Ta2TiGe2Si4 (C222)

Ta2TiGe2Si4 was modelled from Ta3Ge2Si4 (C222; itself made from TaSi2 by substitution) by replacing 33.3% of the Ta by Ti in an ordered pattern.

How was it computed?
Structure relaxed by PBE in the program VASP. Relaxed separately: the machine-learned potential SevenNet-l3i5.

Computing times, on virtual CPUs of a shared server
Method | k-points | One run
PBE (VASP) | 7×7×5 | not given
rSCAN (GPAW) | 7×7×5 | 3 min on 8 CPUs
SevenNet-l3i5 | n/a | under 1 s on 1 CPU
One run is the wall time to compute the 9-atom cell from scratch, at fixed geometry with those k-points, plus any analysis of its bands, orbitals and charges, which differs between methods.

The density of states is a broadened average over interpolated bands, and can be 20% or more from the value at the Fermi level itself.

Where are the atoms?
The crystal is orthorhombic, C222 (No. 21), with a = 4.826 Å, b = 8.412 Å, c = 6.685 Å. Its sites are Si 8l (0.248, 0.077, 0.166); Ge 4h (0, 0.160, 1/2); Ti 2c (0, 1/2, 1/2); Ta 4k (1/4, 3/4, 0.160).

What is known of its stability?
At 0 K, SevenNet-l3i5 finds no imaginary vibration in a supercell of 72 atoms. Its PBE energy of mixing from Ta3Ge2Si4 and Ti3Ge2Si4 in the C222 structure is −27 meV/atom.

What does the calculation predict?
Formation energy (eV/atom): PBE gives −0.433, SevenNet-l3i5 gives −0.427
Volume per atom (Å³): PBE gives 15.08, SevenNet-l3i5 gives 15.19
Bulk modulus (GPa): SevenNet-l3i5 gives 146
Density of states within 0.4 eV of E_F (states/eV per atom): PBE gives 0.29

It has no band gap in PBE, and the states at the Fermi level are mainly Ta d and Ti d.